Relaxed structures: Mg3Nb6O11

In Mg3Nb6O11, one Mg atom in 6 (4-fold site) was replaced by Zn or Ga. All runs used one cell of 40 atoms, in which the atoms and the lattice relaxed.

Mg3Nb6O11 (P-3m1), relaxed in PBE0 (our DFT code):
{"group": "P-3m1", "cell": {"a": 6.029, "c": 7.443}, "sites": [["Mg", "1a", 0, 0, 0], ["Mg", "2d", "1/3", "2/3", 0.0761], ["Nb", "6i", 0.154, 0.3081, 0.6525], ["O", "2d", "1/3", "2/3", 0.8108], ["O", "3f", 0, 0.5, 0.5], ["O", "6i", 0.1558, 0.3115, 0.1745]]}

Zn substituting for Mg (4-fold site) in Mg3Nb6O11 (P-3m1), 1 in 6, relaxed in r2SCAN (our DFT code):
{"group": "P3m1", "cell": {"a": 6.046, "c": 14.937}, "sites": [["Mg", "1a", 0, 0, 0.5], ["Mg", "1a", 0, 0, 0.9998], ["Mg", "1b", "1/3", "2/3", 0.5382], ["Mg", "1c", "2/3", "1/3", 0.4618], ["Mg", "1c", "2/3", "1/3", 0.9625], ["Nb", "3d", 0.1542, 0.3084, 0.8265], ["Nb", "3d", 0.1544, 0.3088, 0.3265], ["Nb", "3d", 0.3088, 0.1544, 0.6735], ["Nb", "3d", 0.3094, 0.1547, 0.1735], ["O", "1b", "1/3", "2/3", 0.4062], ["O", "1b", "1/3", "2/3", 0.9062], ["O", "1c", "2/3", "1/3", 0.0944], ["O", "1c", "2/3", "1/3", 0.5938], ["O", "3d", 0.0002, 0.5001, 0.75], ["O", "3d", 0.1559, 0.3118, 0.5867], ["O", "3d", 0.1562, 0.3124, 0.0868], ["O", "3d", 0.3117, 0.1559, 0.9132], ["O", "3d", 0.3118, 0.1559, 0.4133], ["O", "3d", 0.5002, 0.0005, 0.2501], ["Zn", "1b", "1/3", "2/3", 0.0368]]}

Zn substituting for Mg (4-fold site) in Mg3Nb6O11 (P-3m1), 1 in 6, relaxed in PBEsol (our DFT code):
{"group": "P3m1", "cell": {"a": 6.015, "c": 14.934}, "sites": [["Mg", "1a", 0, 0, 0.4999], ["Mg", "1a", 0, 0, 0.9999], ["Mg", "1b", "1/3", "2/3", 0.5382], ["Mg", "1c", "2/3", "1/3", 0.4616], ["Mg", "1c", "2/3", "1/3", 0.9625], ["Nb", "3d", 0.1549, 0.3097, 0.8264], ["Nb", "3d", 0.1551, 0.3102, 0.3262], ["Nb", "3d", 0.3102, 0.1551, 0.6738], ["Nb", "3d", 0.3107, 0.1554, 0.1737], ["O", "1b", "1/3", "2/3", 0.4063], ["O", "1b", "1/3", "2/3", 0.9066], ["O", "1c", "2/3", "1/3", 0.0943], ["O", "1c", "2/3", "1/3", 0.5937], ["O", "3d", 0.0002, 0.5001, 0.75], ["O", "3d", 0.1557, 0.3115, 0.5874], ["O", "3d", 0.1565, 0.3129, 0.0875], ["O", "3d", 0.3115, 0.1557, 0.4126], ["O", "3d", 0.3115, 0.1557, 0.9124], ["O", "3d", 0.5004, 0.0007, 0.2501], ["Zn", "1b", "1/3", "2/3", 0.0368]]}

Zn substituting for Mg (4-fold site) in Mg3Nb6O11 (P-3m1), 1 in 6, relaxed in r2SCAN+rVV10 (our DFT code):
{"group": "P3m1", "cell": {"a": 6.031, "c": 14.905}, "sites": [["Mg", "1a", 0, 0, 0.5], ["Mg", "1a", 0, 0, 0.9998], ["Mg", "1b", "1/3", "2/3", 0.5381], ["Mg", "1c", "2/3", "1/3", 0.4618], ["Mg", "1c", "2/3", "1/3", 0.9626], ["Nb", "3d", 0.1543, 0.3086, 0.8267], ["Nb", "3d", 0.1545, 0.309, 0.3265], ["Nb", "3d", 0.309, 0.1545, 0.6734], ["Nb", "3d", 0.3096, 0.1548, 0.1734], ["O", "1b", "1/3", "2/3", 0.4063], ["O", "1b", "1/3", "2/3", 0.9063], ["O", "1c", "2/3", "1/3", 0.0942], ["O", "1c", "2/3", "1/3", 0.5937], ["O", "3d", 0.0002, 0.5001, 0.75], ["O", "3d", 0.1561, 0.3122, 0.5865], ["O", "3d", 0.1564, 0.3128, 0.0865], ["O", "3d", 0.3121, 0.1561, 0.9135], ["O", "3d", 0.3121, 0.1561, 0.4135], ["O", "3d", 0.5002, 0.0004, 0.2501], ["Zn", "1b", "1/3", "2/3", 0.0368]]}

Zn substituting for Mg (4-fold site) in Mg3Nb6O11 (P-3m1), 1 in 6, relaxed in HSE06 (our DFT code):
{"group": "P3m1", "cell": {"a": 6.026, "c": 14.893}, "sites": [["Mg", "1a", 0, 0, 0.5], ["Mg", "1a", 0, 0, 0.9998], ["Mg", "1b", "1/3", "2/3", 0.5381], ["Mg", "1c", "2/3", "1/3", 0.4619], ["Mg", "1c", "2/3", "1/3", 0.9624], ["Nb", "3d", 0.1539, 0.3078, 0.8262], ["Nb", "3d", 0.1541, 0.3083, 0.3263], ["Nb", "3d", 0.3083, 0.1541, 0.6737], ["Nb", "3d", 0.3088, 0.1544, 0.1739], ["O", "1b", "1/3", "2/3", 0.4056], ["O", "1b", "1/3", "2/3", 0.9052], ["O", "1c", "2/3", "1/3", 0.095], ["O", "1c", "2/3", "1/3", 0.5945], ["O", "3d", 0.0002, 0.5001, 0.7499], ["O", "3d", 0.1556, 0.3113, 0.0875], ["O", "3d", 0.1557, 0.3115, 0.5872], ["O", "3d", 0.3114, 0.1557, 0.9125], ["O", "3d", 0.3115, 0.1557, 0.4128], ["O", "3d", 0.5002, 0.0004, 0.2502], ["Zn", "1b", "1/3", "2/3", 0.0367]]}

Zn substituting for Mg (4-fold site) in Mg3Nb6O11 (P-3m1), 1 in 6, relaxed in PBE0 (our DFT code):
{"group": "P3m1", "cell": {"a": 6.027, "c": 14.893}, "sites": [["Mg", "1a", 0, 0, 0.5], ["Mg", "1a", 0, 0, 0.9997], ["Mg", "1b", "1/3", "2/3", 0.5381], ["Mg", "1c", "2/3", "1/3", 0.462], ["Mg", "1c", "2/3", "1/3", 0.9625], ["Nb", "3d", 0.1538, 0.3077, 0.8262], ["Nb", "3d", 0.1541, 0.3081, 0.3263], ["Nb", "3d", 0.3081, 0.1541, 0.6737], ["Nb", "3d", 0.3087, 0.1543, 0.1739], ["O", "1b", "1/3", "2/3", 0.4055], ["O", "1b", "1/3", "2/3", 0.9052], ["O", "1c", "2/3", "1/3", 0.0951], ["O", "1c", "2/3", "1/3", 0.5946], ["O", "3d", 0.0002, 0.5001, 0.7499], ["O", "3d", 0.1557, 0.3115, 0.0875], ["O", "3d", 0.1558, 0.3115, 0.5872], ["O", "3d", 0.3114, 0.1557, 0.9126], ["O", "3d", 0.3115, 0.1558, 0.4128], ["O", "3d", 0.5002, 0.0004, 0.2502], ["Zn", "1b", "1/3", "2/3", 0.0366]]}

Ga substituting for Mg (4-fold site) in Mg3Nb6O11 (P-3m1), 1 in 6, relaxed in r2SCAN (our DFT code):
{"group": "P3m1", "cell": {"a": 6.035, "c": 14.923}, "sites": [["Ga", "1b", "1/3", "2/3", 0.0394], ["Mg", "1a", 0, 0, 0.4994], ["Mg", "1a", 0, 0, 0.9997], ["Mg", "1b", "1/3", "2/3", 0.537], ["Mg", "1c", "2/3", "1/3", 0.4613], ["Mg", "1c", "2/3", "1/3", 0.9626], ["Nb", "3d", 0.1536, 0.3072, 0.8269], ["Nb", "3d", 0.1538, 0.3076, 0.3258], ["Nb", "3d", 0.3087, 0.1544, 0.6737], ["Nb", "3d", 0.3103, 0.1552, 0.1744], ["O", "1b", "1/3", "2/3", 0.4052], ["O", "1b", "1/3", "2/3", 0.9144], ["O", "1c", "2/3", "1/3", 0.0944], ["O", "1c", "2/3", "1/3", 0.5944], ["O", "3d", 0.0006, 0.5003, 0.7512], ["O", "3d", 0.1563, 0.3126, 0.5872], ["O", "3d", 0.1629, 0.3259, 0.082], ["O", "3d", 0.3119, 0.156, 0.414], ["O", "3d", 0.3121, 0.156, 0.9138], ["O", "3d", 0.5002, 0.0003, 0.2484]]}

Ga substituting for Mg (4-fold site) in Mg3Nb6O11 (P-3m1), 1 in 6, relaxed in PBEsol (our DFT code):
{"group": "P3m1", "cell": {"a": 6.006, "c": 14.92}, "sites": [["Ga", "1b", "1/3", "2/3", 0.0394], ["Mg", "1a", 0, 0, 0.4995], ["Mg", "1a", 0, 0, 0.9995], ["Mg", "1b", "1/3", "2/3", 0.5373], ["Mg", "1c", "2/3", "1/3", 0.4613], ["Mg", "1c", "2/3", "1/3", 0.9623], ["Nb", "3d", 0.1544, 0.3088, 0.8266], ["Nb", "3d", 0.1546, 0.3091, 0.3257], ["Nb", "3d", 0.3102, 0.1551, 0.6739], ["Nb", "3d", 0.3119, 0.1559, 0.1745], ["O", "1b", "1/3", "2/3", 0.4053], ["O", "1b", "1/3", "2/3", 0.9143], ["O", "1c", "2/3", "1/3", 0.0942], ["O", "1c", "2/3", "1/3", 0.5941], ["O", "3d", 0.0005, 0.5003, 0.7511], ["O", "3d", 0.1561, 0.3122, 0.5878], ["O", "3d", 0.1621, 0.3243, 0.0833], ["O", "3d", 0.3116, 0.1558, 0.4131], ["O", "3d", 0.3117, 0.1559, 0.9131], ["O", "3d", 0.5002, 0.0004, 0.2484]]}

Ga substituting for Mg (4-fold site) in Mg3Nb6O11 (P-3m1), 1 in 6, relaxed in r2SCAN+rVV10 (our DFT code):
{"group": "P3m1", "cell": {"a": 6.021, "c": 14.891}, "sites": [["Ga", "1b", "1/3", "2/3", 0.0393], ["Mg", "1a", 0, 0, 0.4994], ["Mg", "1a", 0, 0, 0.9997], ["Mg", "1b", "1/3", "2/3", 0.5369], ["Mg", "1c", "2/3", "1/3", 0.4614], ["Mg", "1c", "2/3", "1/3", 0.9626], ["Nb", "3d", 0.1538, 0.3075, 0.827], ["Nb", "3d", 0.1539, 0.3078, 0.3259], ["Nb", "3d", 0.309, 0.1545, 0.6736], ["Nb", "3d", 0.3105, 0.1552, 0.1743], ["O", "1b", "1/3", "2/3", 0.4053], ["O", "1b", "1/3", "2/3", 0.9143], ["O", "1c", "2/3", "1/3", 0.0942], ["O", "1c", "2/3", "1/3", 0.5942], ["O", "3d", 0.0006, 0.5003, 0.7512], ["O", "3d", 0.1565, 0.313, 0.587], ["O", "3d", 0.1629, 0.3259, 0.0819], ["O", "3d", 0.3123, 0.1561, 0.4143], ["O", "3d", 0.3125, 0.1562, 0.914], ["O", "3d", 0.5001, 0.0001, 0.2483]]}

Ga substituting for Mg (4-fold site) in Mg3Nb6O11 (P-3m1), 1 in 6, relaxed in HSE06 (VASP):
{"group": "P3m1", "cell": {"a": 6.009, "c": 14.873}, "sites": [["Ga", "1b", "1/3", "2/3", 0.0396], ["Mg", "1a", 0, 0, 0.499], ["Mg", "1a", 0, 0, 0], ["Mg", "1b", "1/3", "2/3", 0.5364], ["Mg", "1c", "2/3", "1/3", 0.461], ["Mg", "1c", "2/3", "1/3", 0.9631], ["Nb", "3d", 0.1534, 0.3068, 0.3255], ["Nb", "3d", 0.1534, 0.3069, 0.8267], ["Nb", "3d", 0.3083, 0.1542, 0.6739], ["Nb", "3d", 0.3096, 0.1548, 0.1749], ["O", "1b", "1/3", "2/3", 0.4044], ["O", "1b", "1/3", "2/3", 0.9138], ["O", "1c", "2/3", "1/3", 0.0951], ["O", "1c", "2/3", "1/3", 0.5951], ["O", "3d", 0.0006, 0.5003, 0.7512], ["O", "3d", 0.1563, 0.3126, 0.5881], ["O", "3d", 0.1626, 0.3251, 0.0821], ["O", "3d", 0.3115, 0.1558, 0.4138], ["O", "3d", 0.3121, 0.156, 0.9129], ["O", "3d", 0.5001, 0.0002, 0.2484]]}
